Relaxed structures: TaNbSe5

Hydrostatic pressure was applied to TaNbSe5. The atoms and the lattice relaxed at each pressure.

TaNbSe5 (Cmcm), unstable to distortion according to a learned potential, relaxed in r2SCAN (VASP):
{"group": "Cmcm", "cell": {"a": 9.629, "b": 11.889, "c": 9.646}, "sites": [["Nb", "4c", 0, 0.0494, 0.75], ["Se", "4a", 0, 0, 0], ["Se", "4b", 0, 0.5, 0], ["Se", "4c", 0, 0.2516, 0.75], ["Se", "8g", 0.2484, 0.4973, 0.25], ["Ta", "4c", 0, 0.4517, 0.75]]}

TaNbSe5 (Cmcm), at 1 GPa, relaxed in r2SCAN (VASP):
{"group": "Cmcm", "cell": {"a": 9.613, "b": 11.667, "c": 9.629}, "sites": [["Nb", "4c", 0, 0.0474, 0.75], ["Se", "4a", 0, 0, 0], ["Se", "4b", 0, 0.5, 0], ["Se", "4c", 0, 0.2516, 0.75], ["Se", "8g", 0.2484, 0.4965, 0.25], ["Ta", "4c", 0, 0.4542, 0.75]]}

TaNbSe5 (Cmcm), at 1 GPa, relaxed in PBE (VASP):
{"group": "Cmcm", "cell": {"a": 9.656, "b": 11.734, "c": 9.674}, "sites": [["Nb", "4c", 0, 0.0466, 0.75], ["Se", "4a", 0, 0, 0], ["Se", "4b", 0, 0.5, 0], ["Se", "4c", 0, 0.2507, 0.75], ["Se", "8g", 0.2489, 0.4983, 0.25], ["Ta", "4c", 0, 0.4532, 0.75]]}

TaNbSe5 (Cmcm), at 2 GPa, relaxed in r2SCAN (VASP):
{"group": "Cmcm", "cell": {"a": 9.607, "b": 11.418, "c": 9.621}, "sites": [["Nb", "4c", 0, 0.0445, 0.75], ["Se", "4a", 0, 0, 0], ["Se", "4b", 0, 0.5, 0], ["Se", "4c", 0, 0.2515, 0.75], ["Se", "8g", 0.2484, 0.4963, 0.25], ["Ta", "4c", 0, 0.457, 0.75]]}

TaNbSe5 (Cmcm), at 2 GPa, relaxed in PBE (VASP):
{"group": "Cmcm", "cell": {"a": 9.648, "b": 11.463, "c": 9.669}, "sites": [["Nb", "4c", 0, 0.0433, 0.75], ["Se", "4a", 0, 0, 0], ["Se", "4b", 0, 0.5, 0], ["Se", "4c", 0, 0.2505, 0.75], ["Se", "8g", 0.249, 0.4982, 0.25], ["Ta", "4c", 0, 0.4563, 0.75]]}

TaNbSe5 (Cmcm), at 3 GPa, relaxed in r2SCAN (VASP):
{"group": "Cmcm", "cell": {"a": 9.618, "b": 11.13, "c": 9.625}, "sites": [["Nb", "4c", 0, 0.0407, 0.75], ["Se", "4a", 0, 0, 0], ["Se", "4b", 0, 0.5, 0], ["Se", "4c", 0, 0.2513, 0.75], ["Se", "8g", 0.2485, 0.4961, 0.25], ["Ta", "4c", 0, 0.4607, 0.75]]}

TaNbSe5 (Cmcm), at 3 GPa, relaxed in PBE (VASP):
{"group": "Cmcm", "cell": {"a": 9.663, "b": 11.138, "c": 9.671}, "sites": [["Nb", "4c", 0, 0.0387, 0.75], ["Se", "4a", 0, 0, 0], ["Se", "4b", 0, 0.5, 0], ["Se", "4c", 0, 0.2501, 0.75], ["Se", "8g", 0.249, 0.4981, 0.25], ["Ta", "4c", 0, 0.4605, 0.75]]}
